Relaxed structures: Bi2FeAlO6

Biaxial strain was applied to Bi2FeAlO6 in the (0001) plane. Positive strain is tensile. The atoms and the rest of the lattice relaxed, so that the only stress is the imposed one.

Bi2FeAlO6 (R3), +1% biaxial strain in the (0001) plane, spin-polarized, not the ground state, relaxed in r2SCAN (VASP):
{"group": "R3", "cell": {"a": 5.538, "c": 13.573}, "sites": [["Al", "3a", 0, 0, 0.7826], ["Bi", "3a", 0, 0, 0.0054], ["Bi", "3a", 0, 0, 0.5014], ["Fe", "3a", 0, 0, 0.2763], ["O", "9b", 0.005, 0.4447, 0.0491], ["O", "9b", 0.024, 0.5677, 0.5444]]}

Bi2FeAlO6 (R3), +1% biaxial strain in the (0001) plane, spin-polarized, not the ground state, relaxed in PBEsol (VASP):
{"group": "R3", "cell": {"a": 5.529, "c": 13.467}, "sites": [["Al", "3a", 0, 0, 0.7826], ["Bi", "3a", 0, 0, 0.0084], ["Bi", "3a", 0, 0, 0.5037], ["Fe", "3a", 0, 0, 0.2755], ["O", "9b", 0.0048, 0.4367, 0.0482], ["O", "9b", 0.0237, 0.5748, 0.5438]]}

Bi2FeAlO6 (R3), +2% biaxial strain in the (0001) plane, spin-polarized, not the ground state, relaxed in r2SCAN (VASP):
{"group": "R3", "cell": {"a": 5.592, "c": 13.518}, "sites": [["Al", "3a", 0, 0, 0.7821], ["Bi", "3a", 0, 0, 0.0047], ["Bi", "3a", 0, 0, 0.5005], ["Fe", "3a", 0, 0, 0.2754], ["O", "9b", 0.0053, 0.4454, 0.0494], ["O", "9b", 0.0247, 0.5673, 0.545]]}

Bi2FeAlO6 (R3), +2% biaxial strain in the (0001) plane, spin-polarized, not the ground state, relaxed in PBEsol (VASP):
{"group": "R3", "cell": {"a": 5.584, "c": 13.387}, "sites": [["Al", "3a", 0, 0, 0.7822], ["Bi", "3a", 0, 0, 0.0083], ["Bi", "3a", 0, 0, 0.5032], ["Fe", "3a", 0, 0, 0.2745], ["O", "9b", 0.005, 0.436, 0.0484], ["O", "9b", 0.0244, 0.5757, 0.5443]]}

Bi2FeAlO6 (R3), +3% biaxial strain in the (0001) plane, spin-polarized, not the ground state, relaxed in r2SCAN (VASP):
{"group": "R3", "cell": {"a": 5.647, "c": 13.476}, "sites": [["Al", "3a", 0, 0, 0.7817], ["Bi", "3a", 0, 0, 0.0039], ["Bi", "3a", 0, 0, 0.4994], ["Fe", "3a", 0, 0, 0.2745], ["O", "9b", 0.0056, 0.4468, 0.0499], ["O", "9b", 0.0254, 0.5663, 0.5457]]}

Bi2FeAlO6 (R3), +3% biaxial strain in the (0001) plane, spin-polarized, not the ground state, relaxed in PBEsol (VASP):
{"group": "R3", "cell": {"a": 5.638, "c": 13.317}, "sites": [["Al", "3a", 0, 0, 0.7818], ["Bi", "3a", 0, 0, 0.0079], ["Bi", "3a", 0, 0, 0.5025], ["Fe", "3a", 0, 0, 0.2735], ["O", "9b", 0.0052, 0.4357, 0.0487], ["O", "9b", 0.025, 0.5761, 0.5448]]}

Bi2FeAlO6 (R3), +3% biaxial strain in the (0001) plane, other dimensions held, spin-polarized, not the ground state, relaxed in r2SCAN (VASP):
{"group": "R3", "cell": {"a": 5.647, "c": 13.634}, "sites": [["Al", "3a", 0, 0, 0.7818], ["Bi", "3a", 0, 0, 0.0021], ["Bi", "3a", 0, 0, 0.4975], ["Fe", "3a", 0, 0, 0.2744], ["O", "9b", 0.0054, 0.4497, 0.0506], ["O", "9b", 0.0249, 0.5625, 0.5461]]}

Bi2FeAlO6 (R3), +3% biaxial strain in the (0001) plane, other dimensions held, spin-polarized, not the ground state, relaxed in PBEsol (VASP):
{"group": "R3", "cell": {"a": 5.638, "c": 13.557}, "sites": [["Al", "3a", 0, 0, 0.7821], ["Bi", "3a", 0, 0, 0.0053], ["Bi", "3a", 0, 0, 0.4995], ["Fe", "3a", 0, 0, 0.2732], ["O", "9b", 0.005, 0.4378, 0.0498], ["O", "9b", 0.0245, 0.5725, 0.5455]]}
